Relaxed structures: MnO2

Biaxial strain was applied to MnO2 in the (001) plane. Positive strain is tensile. The atoms and the rest of the lattice relaxed, so that the only stress is the imposed one.

MnO2 (Pnnm), +0.5% biaxial strain in the (001) plane, spin-polarized, relaxed in PBEsol (VASP):
{"group": "Pnnm", "cell": {"a": 4.359, "b": 4.433, "c": 2.822}, "sites": [["Mn", "2a", 0, 0, 0], ["O", "4g", 0.2033, 0.8093, 0.5]]}

MnO2 (Pnnm), +1% biaxial strain in the (001) plane, spin-polarized, relaxed in PBEsol (VASP):
{"group": "Pnnm", "cell": {"a": 4.381, "b": 4.455, "c": 2.812}, "sites": [["Mn", "2a", 0, 0, 0], ["O", "4g", 0.2031, 0.8089, 0.5]]}

MnO2 (Pnnm), +1.5% biaxial strain in the (001) plane, spin-polarized, relaxed in PBEsol (VASP):
{"group": "Pnnm", "cell": {"a": 4.402, "b": 4.478, "c": 2.802}, "sites": [["Mn", "2a", 0, 0, 0], ["O", "4g", 0.2028, 0.8084, 0.5]]}

MnO2 (Pnnm), +1.5% biaxial strain in the (001) plane, other dimensions held, spin-polarized, relaxed in PBEsol (VASP):
{"group": "Pnnm", "cell": {"a": 4.402, "b": 4.478, "c": 2.832}, "sites": [["Mn", "2a", 0, 0, 0], ["O", "4g", 0.2016, 0.8088, 0.5]]}
